Relaxed structures: In3GaP2Sb2

In In3GaP2Sb2, one Sb atom in 8 (site 2 of 2) was replaced by As or Sn. All runs used one cell of 32 atoms, in which the atoms and the lattice relaxed.

In3GaP2Sb2 (P1), relaxed in r2SCAN:
32
Lattice="-7.1952 -6.4567 0.007 -5.8781 2.1504 -7.3938 1.3171 -8.6107 -7.4051" pbc="T T T"
In -8.634 -10.763 -12.822
Sb -5.836 -6.46 -12.557
In -5.089 -8.613 -10.928
In -5.089 -4.308 -10.927
P -2.54 -8.611 -10.551
P -9.735 -10.764 -10.543
P -9.735 -6.459 -10.541
In -8.99 -8.612 -9.324
In -1.795 -6.46 -9.332
In -8.99 -4.308 -9.323
P -6.485 -12.915 -8.736
P -6.485 -8.611 -8.735
P -6.485 -4.306 -8.734
Ga -6.003 -10.764 -7.569
Ga -6.003 -6.46 -7.568
Ga -6.003 -2.155 -7.567
Sb -3.424 -10.761 -7.041
Sb -3.424 -6.456 -7.04
Sb -10.619 -4.304 -7.03
Sb -3.424 -2.152 -7.039
In -2.756 -8.609 -5.427
In -9.951 -6.457 -5.418
In -2.756 -4.305 -5.426
Sb -7.153 -10.762 -5.155
Sb -7.153 -6.458 -5.154
Sb -7.153 -2.153 -5.153
In -6.406 -8.611 -3.525
In -6.406 -4.307 -3.524
P -3.857 -4.305 -3.147
In -3.112 -2.154 -1.928
P -0.607 -2.152 -1.339
Ga -0.125 -0.001 -0.172

In3GaP2Sb2 (P1), relaxed in PBEsol:
32
Lattice="-7.1625 -6.4179 0.0047 -5.8526 2.1362 -7.3621 1.3098 -8.5601 -7.3739" pbc="T T T"
In -8.599 -10.7 -12.764
Sb -5.812 -6.423 -12.506
In -5.068 -8.564 -10.879
In -5.068 -4.285 -10.877
P -9.696 -10.701 -10.496
P -2.533 -8.561 -10.502
P -9.696 -6.422 -10.494
In -8.945 -8.563 -9.287
In -1.783 -6.423 -9.294
In -8.945 -4.284 -9.285
P -6.455 -12.839 -8.701
P -6.455 -8.56 -8.7
P -6.455 -4.282 -8.698
Ga -5.98 -10.701 -7.545
Ga -5.98 -6.423 -7.543
Ga -5.98 -2.144 -7.541
Sb -3.408 -10.696 -7.016
Sb -3.408 -6.417 -7.014
Sb -10.571 -4.278 -7.006
Sb -3.408 -2.139 -7.012
In -2.746 -8.557 -5.4
In -9.908 -6.418 -5.392
In -2.746 -4.279 -5.398
Sb -7.122 -10.699 -5.138
Sb -7.122 -6.42 -5.136
Sb -7.122 -2.142 -5.134
In -6.378 -8.561 -3.508
In -6.378 -4.282 -3.506
P -3.843 -4.28 -3.13
In -3.093 -2.142 -1.922
P -0.603 -2.139 -1.334
Ga -0.127 -0.002 -0.177

In3GaP2Sb2 (P1), relaxed in HSE12+SOC:
32
Lattice="-7.1659 -6.4402 0.0079 -5.8549 2.1467 -7.3628 1.3104 -8.5864 -7.37" pbc="T T T"
In -8.6 -10.735 -12.769
Sb -5.814 -6.439 -12.492
In -5.071 -8.586 -10.881
In -5.07 -4.293 -10.882
P -9.697 -10.733 -10.497
P -2.531 -8.586 -10.505
P -9.697 -6.44 -10.498
In -8.961 -8.586 -9.286
In -1.795 -6.439 -9.294
In -8.961 -4.293 -9.287
P -6.465 -12.879 -8.699
P -6.465 -8.586 -8.699
P -6.465 -4.292 -8.699
Ga -5.975 -10.732 -7.528
Ga -5.975 -6.439 -7.528
Ga -5.975 -2.146 -7.528
Sb -3.403 -10.735 -7.003
Sb -3.403 -6.441 -7.003
Sb -10.569 -4.295 -6.996
Sb -3.403 -2.148 -7.004
In -2.745 -8.588 -5.406
In -9.91 -6.442 -5.399
In -2.744 -4.295 -5.407
Sb -7.125 -10.733 -5.122
Sb -7.125 -6.44 -5.122
Sb -7.125 -2.146 -5.122
In -6.381 -8.586 -3.511
In -6.381 -4.293 -3.511
P -3.842 -4.293 -3.135
In -3.106 -2.146 -1.924
P -0.61 -2.146 -1.336
Ga -0.12 0.001 -0.165

As substituting for Sb (site 2 of 2) in In3GaP2Sb2 (P1), 1 in 8, relaxed in r2SCAN:
32
Lattice="-7.1676 -6.4274 0.0032 -5.8594 2.1406 -7.3622 1.308 -8.5716 -7.3696" pbc="T T T"
In -8.597 -10.714 -12.759
Sb -5.817 -6.428 -12.504
In -5.104 -4.203 -10.966
In -5.081 -8.571 -10.843
P -9.73 -10.692 -10.507
P -2.535 -8.574 -10.494
P -9.738 -6.446 -10.514
In -8.957 -8.562 -9.283
In -1.805 -6.417 -9.296
In -8.977 -4.302 -9.292
P -6.475 -12.84 -8.672
P -6.467 -4.275 -8.739
P -6.469 -8.571 -8.645
Ga -5.973 -6.398 -7.538
Ga -5.979 -2.164 -7.54
Ga -6.037 -10.715 -7.415
Sb -3.442 -10.716 -6.996
Sb -3.394 -6.403 -6.992
Sb -10.593 -4.28 -7.006
Sb -3.398 -2.165 -6.995
In -2.746 -8.572 -5.406
In -9.927 -6.427 -5.401
In -2.597 -4.283 -5.389
As -7.114 -10.715 -5.134
Sb -7.134 -6.431 -5.134
Sb -7.118 -2.144 -5.126
In -6.423 -8.659 -3.597
In -6.364 -4.289 -3.492
P -3.807 -4.291 -3.157
In -3.111 -2.155 -1.909
P -0.601 -2.173 -1.361
Ga -0.135 -0.017 -0.192

As substituting for Sb (site 2 of 2) in In3GaP2Sb2 (P1), 1 in 8, relaxed in PBEsol:
32
Lattice="-7.1362 -6.3907 0.0012 -5.8346 2.1269 -7.3303 1.3009 -8.5234 -7.3383" pbc="T T T"
In -8.563 -10.652 -12.7
Sb -5.793 -6.396 -12.452
In -5.083 -4.183 -10.917
In -5.06 -8.526 -10.793
P -9.691 -10.632 -10.458
P -9.701 -6.41 -10.466
P -2.528 -8.527 -10.445
In -1.793 -6.382 -9.257
In -8.935 -4.279 -9.254
In -8.913 -8.513 -9.245
P -6.438 -4.252 -8.705
P -6.446 -12.767 -8.637
P -6.439 -8.523 -8.609
Ga -5.951 -6.362 -7.512
Ga -5.956 -2.154 -7.514
Ga -6.016 -10.655 -7.39
Sb -3.428 -10.655 -6.972
Sb -3.379 -6.368 -6.966
Sb -10.547 -4.254 -6.98
Sb -3.383 -2.154 -6.968
In -2.735 -8.524 -5.378
In -9.887 -6.391 -5.376
In -2.587 -4.26 -5.362
As -7.084 -10.654 -5.114
Sb -7.106 -6.392 -5.115
Sb -7.088 -2.132 -5.107
In -6.397 -8.609 -3.583
In -6.337 -4.265 -3.474
P -3.794 -4.267 -3.142
In -3.092 -2.144 -1.902
P -0.595 -2.16 -1.357
Ga -0.138 -0.018 -0.198

As substituting for Sb (site 2 of 2) in In3GaP2Sb2 (P1), 1 in 8, relaxed in HSE12+SOC:
32
Lattice="-7.1411 -6.4127 0.0043 -5.8378 2.1371 -7.331 1.3028 -8.5503 -7.336" pbc="T T T"
In -8.567 -10.689 -12.707
Sb -5.796 -6.408 -12.441
In -5.085 -4.19 -10.917
In -5.063 -8.548 -10.799
P -9.694 -10.667 -10.461
P -9.702 -6.428 -10.468
P -2.527 -8.552 -10.448
In -1.804 -6.4 -9.257
In -8.949 -4.287 -9.255
In -8.93 -8.54 -9.244
P -6.448 -4.263 -8.702
P -6.456 -12.81 -8.636
P -6.449 -8.55 -8.612
Ga -5.947 -6.382 -7.5
Ga -5.953 -2.155 -7.501
Ga -6.008 -10.688 -7.38
Sb -3.42 -10.692 -6.96
Sb -3.374 -6.397 -6.957
Sb -10.547 -4.272 -6.972
Sb -3.378 -2.155 -6.96
In -2.733 -8.555 -5.382
In -9.888 -6.411 -5.379
In -2.593 -4.274 -5.375
As -7.091 -10.689 -5.103
Sb -7.108 -6.416 -5.103
Sb -7.094 -2.138 -5.095
In -6.399 -8.635 -3.58
In -6.342 -4.278 -3.48
P -3.794 -4.28 -3.146
In -3.105 -2.149 -1.906
P -0.604 -2.167 -1.357
Ga -0.13 -0.015 -0.187

Sn substituting for Sb (site 2 of 2) in In3GaP2Sb2 (P1), 1 in 8, relaxed in r2SCAN:
32
Lattice="-7.2209 -6.3616 -0.0097 -5.9168 2.1191 -7.4826 1.2917 -8.4694 -7.4621" pbc="T T T"
In -8.713 -10.582 -12.94
Sb -5.901 -6.294 -12.709
In -5.137 -8.442 -11.043
In -5.122 -4.142 -11.001
P -9.796 -10.603 -10.651
P -2.592 -8.469 -10.662
P -9.784 -6.346 -10.66
In -9.042 -8.474 -9.416
In -1.832 -6.362 -9.391
In -9.043 -4.221 -9.423
P -6.53 -8.473 -8.862
P -6.539 -12.722 -8.845
P -6.539 -4.237 -8.823
Ga -6.049 -6.37 -7.665
Ga -6.046 -2.113 -7.653
Ga -6.061 -10.59 -7.64
Sb -3.468 -10.589 -7.125
Sb -3.483 -6.338 -7.109
Sb -10.674 -4.242 -7.125
Sb -3.474 -2.141 -7.118
In -2.785 -8.468 -5.471
In -9.996 -6.379 -5.488
In -2.745 -4.24 -5.44
Sn -7.219 -10.594 -5.283
Sb -7.199 -6.42 -5.241
Sb -7.203 -2.122 -5.237
In -6.451 -4.271 -3.568
In -6.413 -8.562 -3.532
P -3.914 -4.237 -3.191
In -3.129 -2.124 -1.948
P -0.621 -2.111 -1.353
Ga -0.117 0.007 -0.179

Sn substituting for Sb (site 2 of 2) in In3GaP2Sb2 (P1), 1 in 8, relaxed in PBEsol:
32
Lattice="-7.204 -6.3153 -0.0116 -5.8998 2.0979 -7.4729 1.2745 -8.3941 -7.4446" pbc="T T T"
In -8.702 -10.5 -12.908
Sb -5.893 -6.225 -12.694
In -5.135 -8.364 -11.023
In -5.116 -4.096 -10.968
P -9.785 -10.516 -10.63
P -2.602 -8.393 -10.638
P -9.764 -6.298 -10.639
In -9.02 -8.409 -9.397
In -1.834 -6.305 -9.369
In -9.018 -4.189 -9.404
P -6.52 -8.407 -8.854
P -6.535 -12.616 -8.832
P -6.528 -4.206 -8.808
Ga -6.045 -6.324 -7.659
Ga -6.054 -10.502 -7.645
Ga -6.039 -2.099 -7.646
Sb -3.47 -10.502 -7.112
Sb -3.484 -6.288 -7.099
Sb -10.646 -4.219 -7.118
Sb -3.469 -2.126 -7.11
In -2.784 -8.4 -5.45
In -9.971 -6.339 -5.471
In -2.751 -4.209 -5.42
Sn -7.214 -10.506 -5.291
Sb -7.185 -6.388 -5.237
Sb -7.186 -2.108 -5.234
In -6.439 -4.246 -3.563
In -6.395 -8.504 -3.51
P -3.914 -4.204 -3.182
In -3.12 -2.106 -1.945
P -0.624 -2.095 -1.351
Ga -0.118 0.008 -0.188
